Crystal record: SrMgSi (P4/nmm)

SrMgSi was modelled from BaMgSi (P4/nmm) by replacing Ba by Sr.

VASP relaxed the cell in PBEsol, with PBE PAW potentials (Mg, Si, Sr_sv), a 520 eV cutoff, Gaussian smearing of 0.1 eV. A copy was also relaxed with the machine-learned potential PET-OMAD-S and r2SCAN (VASP).

Computing times, on virtual CPUs of a shared Intel Xeon server
Method | k-points | One run
PBEsol (VASP) | 8×8×5 | 90 s on 1 CPU
r2SCAN (VASP) | 8×8×5 | 2.7 min on 2 CPUs
PET-OMAD-S | n/a | under 1 s on 1 CPU
One run is the wall time to compute the 6-atom cell from scratch, at fixed geometry with those k-points, plus any analysis of its bands, orbitals and charges, which differs between methods.

The density of states is a broadened average over interpolated bands, and can be 20% or more from the value at the Fermi level itself.

{"space_group": "P4/nmm (No. 129, origin choice 1)", "abc_angstrom": [4.49, 4.49, 7.496], "angles": [90, 90, 90], "sites": [["Mg", "2b", 0, 0, 0.5], ["Si", "2c", 0, 0.5, 0.2802], ["Sr", "2c", 0.5, 0, 0.1588]]}

Property | PBEsol | PET-OMAD-S | r2SCAN
Formation energy (eV/atom) | −0.429 | −0.432 | n/a
Volume per atom (Å³) | 25.19 | 25.07 | 25.80
Bulk modulus (GPa) | 45 | 42 | 46
Density of states at E_F (states/eV per atom) | 0.11 | n/a | 0.06
Shear modulus (GPa) | 33 | 32 | 34
Debye temperature from elasticity (K) | 367 | 363 | 377
Highest phonon at Γ (cm⁻¹) | 299 | 293 | 306

It has no band gap in PBEsol, and the states at the Fermi level are mainly Si p and Sr d.

At 0 K, PBEsol finds no imaginary vibration at the zone centre.